Relaxed structures: Sc3Cu7Zn2

The amount of Ag in Sc3Cu7Zn2 was varied, by putting it in place of one Cu atom (7-fold site) in cells of 36 and 12 atoms. In each cell the atoms and the lattice relaxed.

Sc3Cu7Zn2 (R-3m), relaxed in PBEsol:
{"group": "R-3m", "cell": {"a": 4.964, "c": 24.062}, "sites": [["Cu", "3b", 0, 0, 0.5], ["Cu", "18h", 0.0027, 0.5014, 0.9153], ["Sc", "3a", 0, 0, 0], ["Sc", "6c", 0, 0, 0.1415], ["Zn", "6c", 0, 0, 0.3331]]}

Sc3Cu7Zn2 (R-3m), relaxed in HSE06:
{"group": "R-3m", "cell": {"a": 5.059, "c": 24.504}, "sites": [["Cu", "3b", 0, 0, 0.5], ["Cu", "18h", 0.0035, 0.5018, 0.9153], ["Sc", "3a", 0, 0, 0], ["Sc", "6c", 0, 0, 0.1414], ["Zn", "6c", 0, 0, 0.3335]]}

Ag substituting for Cu (7-fold site) in Sc3Cu7Zn2 (R-3m), 4.76% Ag, relaxed in r2SCAN:
36
Lattice="0.0143 -2.8919 8.1088 -7.5704 4.3709 -0.0015 -7.524 -4.2906 0.0036" pbc="T T T"
Zn -7.612 -1.358 0.04
Zn -2.521 1.438 0.006
Zn -12.512 1.468 0.04
Zn -7.551 1.492 0.014
Sc -7.522 -4.288 0.053
Sc -5.036 0.028 0.051
Cu -11.3 -2.123 2.023
Cu -6.271 -2.135 2.035
Cu -8.811 -2.13 2.073
Cu -3.774 -2.143 2.072
Cu -2.521 0.022 2.06
Cu -12.589 0.076 2.075
Cu -7.551 0.061 2.075
Cu -8.809 2.211 2.051
Cu -6.316 2.198 2.06
Sc -7.542 -4.282 3.421
Sc -10.074 0.048 3.425
Sc -5.036 0.037 3.439
Cu -12.507 -1.417 4.021
Cu -7.533 -1.404 4.049
Cu -2.508 -1.437 4.051
Sc -10.039 -2.842 4.649
Sc -4.992 -2.831 4.636
Sc -7.576 1.445 4.639
Cu -12.496 -2.878 6.037
Cu -2.5 -2.894 6.044
Cu -11.236 -0.696 6.035
Cu -6.274 -0.686 6.047
Cu -8.849 -4.965 6.064
Ag -6.278 -5.011 6.075
Cu -7.605 -2.811 6.061
Cu -3.797 -0.734 6.06
Cu -8.79 -0.64 6.059
Zn -2.496 -4.314 8.108
Sc -10.048 -2.841 8.079
Zn -5.045 0.026 8.104

Ag substituting for Cu (7-fold site) in Sc3Cu7Zn2 (R-3m), 4.76% Ag, relaxed in PBEsol:
36
Lattice="0.0135 -2.8722 8.0704 -7.519 4.3413 -0.0007 -7.4741 -4.2635 0.0035" pbc="T T T"
Sc -7.471 -4.257 0.045
Zn -7.56 -1.351 0.039
Sc -5.004 0.024 0.043
Zn -2.506 1.428 0.008
Zn -12.429 1.457 0.039
Zn -7.5 1.483 0.016
Cu -11.225 -2.109 2.018
Cu -6.229 -2.122 2.029
Cu -8.749 2.195 2.047
Cu -8.752 -2.117 2.067
Cu -3.75 -2.13 2.066
Cu -2.504 0.022 2.054
Cu -12.505 0.074 2.069
Cu -7.5 0.06 2.068
Cu -6.273 2.183 2.055
Sc -7.492 -4.255 3.409
Sc -10.006 0.047 3.413
Sc -5.001 0.035 3.424
Cu -12.424 -1.409 4.004
Cu -7.482 -1.395 4.031
Cu -2.492 -1.428 4.032
Sc -9.972 -2.825 4.626
Sc -4.961 -2.815 4.614
Sc -7.523 1.437 4.617
Ag -6.237 -4.979 6.044
Cu -8.789 -4.933 6.033
Cu -12.414 -2.859 6.006
Cu -2.483 -2.874 6.013
Cu -7.554 -2.794 6.031
Cu -11.163 -0.692 6.004
Cu -6.232 -0.682 6.016
Cu -3.772 -0.73 6.028
Cu -8.731 -0.636 6.028
Sc -9.981 -2.823 8.038
Zn -2.479 -4.285 8.07
Zn -5.011 0.025 8.066

Ag substituting for Cu (7-fold site) in Sc3Cu7Zn2 (R-3m), 4.76% Ag, relaxed in HSE06:
36
Lattice="0.0135 -2.927 8.2234 -7.6584 4.4213 -0.0016 -7.614 -4.3445 0.0039" pbc="T T T"
Sc -7.609 -4.338 0.049
Zn -7.697 -1.38 0.044
Zn -2.536 -1.439 0.007
Sc -5.096 0.022 0.044
Zn -12.664 1.484 0.035
Zn -7.64 1.509 0.007
Zn -2.554 1.454 0.003
Zn -5.115 2.949 0.002
Cu -11.432 -2.152 2.061
Cu -8.917 -2.16 2.107
Cu -6.343 -2.164 2.072
Cu -3.824 -2.169 2.105
Cu -2.551 0.026 2.096
Cu -12.74 0.078 2.108
Cu -7.642 0.063 2.108
Cu -8.908 2.233 2.086
Cu -6.393 2.221 2.093
Sc -7.63 -4.341 3.472
Sc -10.195 0.047 3.47
Sc -5.094 0.037 3.484
Cu -2.539 -1.457 4.107
Cu -12.659 -1.435 4.081
Cu -7.623 -1.422 4.107
Sc -10.158 -2.877 4.716
Sc -5.055 -2.869 4.705
Sc -7.664 1.46 4.708
Cu -8.948 -5.03 6.145
Cu -12.647 -2.916 6.119
Cu -7.69 -2.854 6.141
Cu -2.531 -2.933 6.124
Cu -11.371 -0.705 6.119
Cu -8.898 -0.653 6.14
Cu -6.344 -0.694 6.127
Cu -3.842 -0.74 6.141
Ag -6.355 -5.074 6.157
Sc -10.166 -2.878 8.191

Ag substituting for Cu (7-fold site) in Sc3Cu7Zn2 (R-3m), 14.3% Ag, relaxed in r2SCAN:
12
Lattice="-5.1366 0.0956 -0.0043 2.6511 -4.4006 0.0043 2.548 1.3989 8.1203" pbc="T T T"
Zn 0.153 -2.958 0.043
Zn -2.635 -1.349 0.033
Sc 0.004 -0.002 0.085
Cu -1.235 -2.157 1.987
Cu 1.296 -2.188 2.097
Cu -2.594 0.068 2.092
Sc -0.041 0.024 3.413
Cu -2.466 -1.446 4.012
Sc 0.071 -2.911 4.601
Cu 2.631 -2.964 6.035
Cu -1.254 -0.701 6.031
Ag 1.299 -0.75 6.108

Ag substituting for Cu (7-fold site) in Sc3Cu7Zn2 (R-3m), 14.3% Ag, relaxed in PBEsol:
12
Lattice="-5.0981 0.0913 -0.0034 2.6282 -4.3694 0.0034 2.5286 1.3922 8.0819" pbc="T T T"
Zn 0.146 -2.936 0.044
Zn -2.614 -1.343 0.032
Sc 0.004 -0.002 0.071
Cu -1.229 -2.143 1.983
Cu 1.284 -2.173 2.09
Cu -2.574 0.066 2.086
Sc -0.039 0.023 3.401
Cu -2.45 -1.438 3.995
Sc 0.068 -2.891 4.582
Cu 2.608 -2.942 6.005
Cu -1.246 -0.697 6.001
Ag 1.288 -0.743 6.076

Ag substituting for Cu (7-fold site) in Sc3Cu7Zn2 (R-3m), 14.3% Ag, relaxed in HSE06:
12
Lattice="-5.2045 0.1066 -0.0066 2.6946 -4.454 0.0066 2.5824 1.4073 8.2207" pbc="T T T"
Zn 0.157 -2.989 0.041
Zn -2.656 -1.365 0.041
Sc 0.007 -0.004 0.064
Cu -1.245 -2.18 2.021
Cu 1.31 -2.212 2.129
Cu -2.633 0.078 2.122
Sc -0.043 0.025 3.451
Cu -2.499 -1.455 4.064
Sc 0.078 -2.943 4.664
Cu 2.677 -3.008 6.107
Cu -1.261 -0.708 6.101
Ag 1.322 -0.763 6.184
